Relaxed structures from a DFT study of Cr on In's site in InP (F-43m)

They can include metastable forms and reference structures, such as a clean host or a free molecule. Learned potentials proposed many of the starting structures, and made any amorphous part.

A periodic cell (CrIn26P27, atomic moments summing to 2.6 μB), relaxed in r2SCAN+rVV10:
54
Lattice="-8.8286 0 8.8286 0 8.8286 8.8286 -8.8286 8.8286 0" pbc="T T T"
In -2.914 0.011 2.919
In -8.828 5.924 2.926
In -2.939 5.865 2.928
In -5.872 8.835 2.962
P -4.421 4.409 4.412
P -7.349 7.355 4.429
P -10.295 10.296 4.42
In -5.916 0.016 5.906
In -2.945 2.957 5.883
In -11.769 5.884 5.887
In -5.898 5.871 5.897
In -8.828 8.83 5.893
P -4.417 7.351 7.347
P -7.368 4.383 7.371
P -10.3 7.353 7.363
P -13.24 10.301 7.355
P -7.352 10.297 7.361
P -10.296 13.25 7.358
Cr -8.835 0.049 8.827
In -14.741 5.927 8.825
In -8.831 5.883 8.829
In -2.914 5.931 8.827
In -11.779 8.829 8.829
In -5.881 8.827 8.825
In -14.741 11.733 8.848
In -8.832 11.774 8.825
P -10.191 16.288 10.205
P -10.286 4.379 10.289
P -13.236 7.35 10.311
P -7.352 7.35 10.296
P -16.226 10.154 10.263
P -10.302 10.295 10.296
P -4.411 10.296 10.299
P -13.236 13.245 10.287
P -7.364 13.248 10.293
In -5.878 5.891 11.77
In -8.833 8.824 11.762
In -17.636 11.738 11.754
In -11.766 11.781 11.769
In -5.891 11.782 11.76
P -10.311 7.349 13.227
P -13.238 10.313 13.244
P -7.359 10.295 13.23
P -16.186 13.248 13.249
P -10.287 13.245 13.241
P -13.239 16.196 13.249
In -8.831 5.928 14.731
In -11.778 8.837 14.699
In -8.844 11.736 14.729
In -14.709 11.78 14.72
P -10.25 10.167 16.222
P -13.243 13.248 16.199
P -16.287 16.294 16.286
In -11.746 11.734 17.636

A periodic cell (CrIn26P27, charge -1, atomic moments summing to 3.2 μB), relaxed in r2SCAN+rVV10:
54
Lattice="-8.8286 0 8.8286 0 8.8286 8.8286 -8.8286 8.8286 0" pbc="T T T"
Cr -8.821 8.816 0.008
In -5.88 2.932 2.949
In -11.714 8.822 2.893
P -4.413 4.412 4.418
P -7.355 7.356 4.407
P -10.288 10.302 4.408
In -5.884 5.9 5.89
In -8.825 8.829 5.883
In -11.785 11.756 5.888
P -10.309 13.229 7.345
P -7.355 4.408 7.351
P -10.302 7.351 7.357
P -4.393 7.359 7.353
P -13.27 10.292 7.371
P -7.35 10.301 7.356
In -8.831 5.876 8.828
In -11.785 8.826 8.831
In -5.87 8.832 8.824
In -8.827 11.783 8.827
In -11.737 14.739 8.842
In -14.758 11.757 8.868
P -16.268 10.242 10.237
P -10.199 16.223 10.21
P -10.307 4.41 10.306
P -13.268 7.357 10.299
P -7.354 7.354 10.293
P -10.303 10.299 10.295
P -4.394 10.303 10.29
P -13.24 13.247 10.288
P -7.346 13.231 10.31
In -14.756 8.879 11.74
In -17.623 11.765 11.745
In -11.78 5.902 11.766
In -8.833 8.829 11.772
In -11.784 11.779 11.774
In -14.704 14.718 11.77
In -8.842 14.732 11.751
P -10.303 7.355 13.249
P -13.241 10.286 13.241
P -16.183 13.247 13.24
P -10.299 13.245 13.239
P -13.24 16.216 13.238
P -7.371 10.299 13.254
In -11.73 8.88 14.744
In -14.702 11.78 14.703
In -8.871 11.758 14.744
In -17.645 14.727 14.726
In -11.781 14.716 14.704
In -14.773 17.639 14.759
P -13.241 13.246 16.191
P -10.219 10.231 16.26
P -16.293 16.211 16.266
In -11.732 11.756 17.614
In -14.749 14.735 17.633
